Relaxed structures: ZnGeP2

In ZnGeP2, every Ge atom was replaced by Si, Sn or Pb. Each began in the structure of ZnGeP2, and the atoms and the lattice relaxed within its symmetry.

ZnGeP2 (Aem2), relaxed in r2SCAN (VASP):
{"group": "Aem2", "cell": {"a": 7.691, "b": 7.699, "c": 10.784}, "sites": [["Ge", "4a", 0, 0, 0.4916], ["Ge", "4c", 0.2518, 0.25, 0.2503], ["P", "4c", 0.0012, 0.25, 0.6235], ["P", "4c", 0.494, 0.25, 0.1284], ["P", "8d", 0.2521, 0.0022, 0.3752], ["Zn", "4b", 0.5, 0, 0.0093], ["Zn", "4c", 0.257, 0.25, 0.7506]]}

ZnGeP2 (Aem2), relaxed in PBEsol (VASP):
{"group": "Aem2", "cell": {"a": 7.664, "b": 7.679, "c": 10.756}, "sites": [["Ge", "4a", 0, 0, 0.4916], ["Ge", "4c", 0.2526, 0.25, 0.2503], ["P", "4c", 0.0016, 0.25, 0.6241], ["P", "4c", 0.4959, 0.25, 0.1276], ["P", "8d", 0.2537, 0.0011, 0.3752], ["Zn", "4b", 0.5, 0, 0.0093], ["Zn", "4c", 0.2557, 0.25, 0.7506]]}

ZnSiP2 (Aem2), relaxed in r2SCAN (VASP):
{"group": "Aem2", "cell": {"a": 7.588, "b": 7.562, "c": 10.573}, "sites": [["P", "4c", 0.004, 0.25, 0.1195], ["P", "4c", 0.4854, 0.25, 0.1335], ["P", "8d", 0.245, 0.0084, 0.3752], ["Si", "4a", 0, 0, 0.4911], ["Si", "4c", 0.2467, 0.25, 0.2505], ["Zn", "4b", 0.5, 0, 0.0086], ["Zn", "4c", 0.2564, 0.25, 0.7504]]}

ZnSiP2 (Aem2), relaxed in PBEsol (VASP):
{"group": "Aem2", "cell": {"a": 7.56, "b": 7.546, "c": 10.553}, "sites": [["P", "4c", 0.0037, 0.25, 0.12], ["P", "4c", 0.488, 0.25, 0.1327], ["P", "8d", 0.2469, 0.0073, 0.3753], ["Si", "4a", 0, 0, 0.4911], ["Si", "4c", 0.2476, 0.25, 0.2504], ["Zn", "4b", 0.5, 0, 0.0086], ["Zn", "4c", 0.2542, 0.25, 0.7506]]}

ZnSnP2 (Aem2), relaxed in r2SCAN (VASP):
{"group": "Aem2", "cell": {"a": 8.001, "b": 8.01, "c": 11.302}, "sites": [["P", "4c", 0.0092, 0.25, 0.6322], ["P", "4c", 0.4878, 0.25, 0.6181], ["P", "8d", 0.265, 0.0108, 0.8755], ["Sn", "4a", 0, 0, 0.4928], ["Sn", "4c", 0.2658, 0.25, 0.2501], ["Zn", "4b", 0.5, 0, 0.0097], ["Zn", "4c", 0.2619, 0.25, 0.7501]]}

ZnSnP2 (Aem2), relaxed in PBEsol (VASP):
{"group": "Aem2", "cell": {"a": 7.962, "b": 7.979, "c": 11.258}, "sites": [["P", "4c", 0.0102, 0.25, 0.6329], ["P", "4c", 0.4863, 0.25, 0.6173], ["P", "8d", 0.2669, 0.0121, 0.8756], ["Sn", "4a", 0, 0, 0.4926], ["Sn", "4c", 0.2661, 0.25, 0.2501], ["Zn", "4b", 0.5, 0, 0.01], ["Zn", "4c", 0.2612, 0.25, 0.7501]]}

ZnPbP2 (Aem2), relaxed in PBEsol (VASP):
{"group": "Aem2", "cell": {"a": 8.096, "b": 8.104, "c": 11.485}, "sites": [["P", "4c", 0.0149, 0.25, 0.638], ["P", "4c", 0.4774, 0.25, 0.6123], ["P", "8d", 0.2746, 0.0196, 0.876], ["Pb", "4a", 0, 0, 0.4928], ["Pb", "4c", 0.2723, 0.25, 0.25], ["Zn", "4b", 0.5, 0, 0.0098], ["Zn", "4c", 0.2625, 0.25, 0.7493]]}

ZnSiP2 (Aem2), held on the lattice of ZnGeP2, relaxed in r2SCAN (VASP):
{"group": "Aem2", "cell": {"a": 7.692, "b": 7.699, "c": 10.783}, "sites": [["P", "4c", 0.0046, 0.25, 0.1185], ["P", "4c", 0.4847, 0.25, 0.1342], ["P", "8d", 0.2443, 0.0095, 0.3748], ["Si", "4a", 0, 0, 0.4901], ["Si", "4c", 0.2464, 0.25, 0.2503], ["Zn", "4b", 0.5, 0, 0.0102], ["Zn", "4c", 0.2569, 0.25, 0.7511]]}

ZnSiP2 (Aem2), held on the lattice of ZnGeP2, relaxed in PBEsol (VASP):
{"group": "Aem2", "cell": {"a": 7.664, "b": 7.679, "c": 10.756}, "sites": [["P", "4c", 0.004, 0.25, 0.1192], ["P", "4c", 0.487, 0.25, 0.1333], ["P", "8d", 0.2462, 0.0082, 0.3749], ["Si", "4a", 0, 0, 0.4904], ["Si", "4c", 0.2472, 0.25, 0.2503], ["Zn", "4b", 0.5, 0, 0.01], ["Zn", "4c", 0.255, 0.25, 0.751]]}
